Relaxed structures: In2Ga5AlP8

In In2Ga5AlP8, every P atom was replaced by N or As. Each began in the structure of In2Ga5AlP8, and the atoms and the lattice relaxed within its symmetry.

In2Ga5AlP8 (P3m1), relaxed in r2SCAN (our DFT code):
{"group": "P3m1", "cell": {"a": 3.923, "c": 25.968}, "sites": [["Al", "1b", "1/3", "2/3", 0.7555], ["Ga", "1b", "1/3", "2/3", 0.2405], ["Ga", "1b", "1/3", "2/3", 0.9983], ["Ga", "1c", "2/3", "1/3", 0.1195], ["Ga", "1c", "2/3", "1/3", 0.6345], ["Ga", "1c", "2/3", "1/3", 0.8772], ["In", "1b", "1/3", "2/3", 0.5064], ["In", "1c", "2/3", "1/3", 0.37], ["P", "1b", "1/3", "2/3", 0.0897], ["P", "1b", "1/3", "2/3", 0.3312], ["P", "1b", "1/3", "2/3", 0.6047], ["P", "1b", "1/3", "2/3", 0.8472], ["P", "1c", "2/3", "1/3", 0.2109], ["P", "1c", "2/3", "1/3", 0.4675], ["P", "1c", "2/3", "1/3", 0.726], ["P", "1c", "2/3", "1/3", 0.9686]]}

In2Ga5AlP8 (P3m1), relaxed in MS0 (VASP):
{"group": "P3m1", "cell": {"a": 3.932, "c": 26.048}, "sites": [["Al", "1b", "1/3", "2/3", 0.7552], ["Ga", "1b", "1/3", "2/3", 0.2408], ["Ga", "1b", "1/3", "2/3", 0.9981], ["Ga", "1c", "2/3", "1/3", 0.1201], ["Ga", "1c", "2/3", "1/3", 0.6341], ["Ga", "1c", "2/3", "1/3", 0.8771], ["In", "1b", "1/3", "2/3", 0.5066], ["In", "1c", "2/3", "1/3", 0.3703], ["P", "1b", "1/3", "2/3", 0.0897], ["P", "1b", "1/3", "2/3", 0.3316], ["P", "1b", "1/3", "2/3", 0.6046], ["P", "1b", "1/3", "2/3", 0.8468], ["P", "1c", "2/3", "1/3", 0.2113], ["P", "1c", "2/3", "1/3", 0.4678], ["P", "1c", "2/3", "1/3", 0.7256], ["P", "1c", "2/3", "1/3", 0.9684]]}

In2Ga5AlN8 (P3m1), relaxed in r2SCAN (our DFT code):
{"group": "P3m1", "cell": {"a": 3.256, "c": 21.36}, "sites": [["Al", "1b", "1/3", "2/3", 0.7582], ["Ga", "1b", "1/3", "2/3", 0.2363], ["Ga", "1b", "1/3", "2/3", 0.996], ["Ga", "1c", "2/3", "1/3", 0.1162], ["Ga", "1c", "2/3", "1/3", 0.6409], ["Ga", "1c", "2/3", "1/3", 0.8759], ["In", "1b", "1/3", "2/3", 0.5099], ["In", "1c", "2/3", "1/3", 0.3676], ["N", "1b", "1/3", "2/3", 0.0873], ["N", "1b", "1/3", "2/3", 0.3264], ["N", "1b", "1/3", "2/3", 0.6119], ["N", "1b", "1/3", "2/3", 0.8464], ["N", "1c", "2/3", "1/3", 0.2075], ["N", "1c", "2/3", "1/3", 0.468], ["N", "1c", "2/3", "1/3", 0.7323], ["N", "1c", "2/3", "1/3", 0.9671]]}

In2Ga5AlN8 (P3m1), relaxed in PBEsol (our DFT code):
{"group": "P3m1", "cell": {"a": 3.255, "c": 21.348}, "sites": [["Al", "1b", "1/3", "2/3", 0.7579], ["Ga", "1b", "1/3", "2/3", 0.2365], ["Ga", "1b", "1/3", "2/3", 0.9961], ["Ga", "1c", "2/3", "1/3", 0.1164], ["Ga", "1c", "2/3", "1/3", 0.6405], ["Ga", "1c", "2/3", "1/3", 0.8759], ["In", "1b", "1/3", "2/3", 0.5098], ["In", "1c", "2/3", "1/3", 0.3679], ["N", "1b", "1/3", "2/3", 0.0874], ["N", "1b", "1/3", "2/3", 0.3267], ["N", "1b", "1/3", "2/3", 0.6116], ["N", "1b", "1/3", "2/3", 0.8464], ["N", "1c", "2/3", "1/3", 0.2077], ["N", "1c", "2/3", "1/3", 0.468], ["N", "1c", "2/3", "1/3", 0.732], ["N", "1c", "2/3", "1/3", 0.9672]]}

In2Ga5AlN8 (P3m1), relaxed in MS0 (VASP):
{"group": "P3m1", "cell": {"a": 3.257, "c": 21.357}, "sites": [["Al", "1b", "1/3", "2/3", 0.7588], ["Ga", "1b", "1/3", "2/3", 0.2353], ["Ga", "1b", "1/3", "2/3", 0.9957], ["Ga", "1c", "2/3", "1/3", 0.1151], ["Ga", "1c", "2/3", "1/3", 0.6415], ["Ga", "1c", "2/3", "1/3", 0.8765], ["In", "1b", "1/3", "2/3", 0.5106], ["In", "1c", "2/3", "1/3", 0.3675], ["N", "1b", "1/3", "2/3", 0.0866], ["N", "1b", "1/3", "2/3", 0.3254], ["N", "1b", "1/3", "2/3", 0.613], ["N", "1b", "1/3", "2/3", 0.8471], ["N", "1c", "2/3", "1/3", 0.2065], ["N", "1c", "2/3", "1/3", 0.4681], ["N", "1c", "2/3", "1/3", 0.733], ["N", "1c", "2/3", "1/3", 0.9673]]}

In2Ga5AlAs8 (P3m1), relaxed in PBEsol (our DFT code):
{"group": "P3m1", "cell": {"a": 4.065, "c": 26.888}, "sites": [["Al", "1b", "1/3", "2/3", 0.755], ["As", "1b", "1/3", "2/3", 0.0899], ["As", "1b", "1/3", "2/3", 0.3322], ["As", "1b", "1/3", "2/3", 0.6042], ["As", "1b", "1/3", "2/3", 0.8469], ["As", "1c", "2/3", "1/3", 0.2114], ["As", "1c", "2/3", "1/3", 0.4677], ["As", "1c", "2/3", "1/3", 0.7256], ["As", "1c", "2/3", "1/3", 0.9685], ["Ga", "1b", "1/3", "2/3", 0.241], ["Ga", "1b", "1/3", "2/3", 0.9982], ["Ga", "1c", "2/3", "1/3", 0.1196], ["Ga", "1c", "2/3", "1/3", 0.6339], ["Ga", "1c", "2/3", "1/3", 0.8768], ["In", "1b", "1/3", "2/3", 0.5064], ["In", "1c", "2/3", "1/3", 0.3706]]}

In2Ga5AlAs8 (P3m1), held on the lattice of In2Ga5AlP8, relaxed in r2SCAN (our DFT code):
{"group": "P3m1", "cell": {"a": 3.923, "c": 25.968}, "sites": [["Al", "1b", "1/3", "2/3", 0.7553], ["As", "1b", "1/3", "2/3", 0.0896], ["As", "1b", "1/3", "2/3", 0.331], ["As", "1b", "1/3", "2/3", 0.6049], ["As", "1b", "1/3", "2/3", 0.8471], ["As", "1c", "2/3", "1/3", 0.2108], ["As", "1c", "2/3", "1/3", 0.4675], ["As", "1c", "2/3", "1/3", 0.7261], ["As", "1c", "2/3", "1/3", 0.9685], ["Ga", "1b", "1/3", "2/3", 0.2402], ["Ga", "1b", "1/3", "2/3", 0.9981], ["Ga", "1c", "2/3", "1/3", 0.1193], ["Ga", "1c", "2/3", "1/3", 0.6345], ["Ga", "1c", "2/3", "1/3", 0.877], ["In", "1b", "1/3", "2/3", 0.5073], ["In", "1c", "2/3", "1/3", 0.3707]]}

In2Ga5AlAs8 (P3m1), held on the lattice of In2Ga5AlP8, relaxed in PBEsol (our DFT code):
{"group": "P3m1", "cell": {"a": 3.911, "c": 25.871}, "sites": [["Al", "1b", "1/3", "2/3", 0.7553], ["As", "1b", "1/3", "2/3", 0.0897], ["As", "1b", "1/3", "2/3", 0.331], ["As", "1b", "1/3", "2/3", 0.6049], ["As", "1b", "1/3", "2/3", 0.8472], ["As", "1c", "2/3", "1/3", 0.2109], ["As", "1c", "2/3", "1/3", 0.4675], ["As", "1c", "2/3", "1/3", 0.726], ["As", "1c", "2/3", "1/3", 0.9686], ["Ga", "1b", "1/3", "2/3", 0.2401], ["Ga", "1b", "1/3", "2/3", 0.998], ["Ga", "1c", "2/3", "1/3", 0.1192], ["Ga", "1c", "2/3", "1/3", 0.6343], ["Ga", "1c", "2/3", "1/3", 0.877], ["In", "1b", "1/3", "2/3", 0.5074], ["In", "1c", "2/3", "1/3", 0.3708]]}

In2Ga5AlAs8 (P3m1), held on the lattice of In2Ga5AlP8, relaxed in MS0 (VASP):
{"group": "P3m1", "cell": {"a": 3.932, "c": 26.049}, "sites": [["Al", "1b", "1/3", "2/3", 0.7551], ["As", "1b", "1/3", "2/3", 0.0897], ["As", "1b", "1/3", "2/3", 0.3313], ["As", "1b", "1/3", "2/3", 0.6045], ["As", "1b", "1/3", "2/3", 0.847], ["As", "1c", "2/3", "1/3", 0.2114], ["As", "1c", "2/3", "1/3", 0.4674], ["As", "1c", "2/3", "1/3", 0.7256], ["As", "1c", "2/3", "1/3", 0.9685], ["Ga", "1b", "1/3", "2/3", 0.2406], ["Ga", "1b", "1/3", "2/3", 0.998], ["Ga", "1c", "2/3", "1/3", 0.12], ["Ga", "1c", "2/3", "1/3", 0.634], ["Ga", "1c", "2/3", "1/3", 0.8772], ["In", "1b", "1/3", "2/3", 0.5071], ["In", "1c", "2/3", "1/3", 0.3707]]}
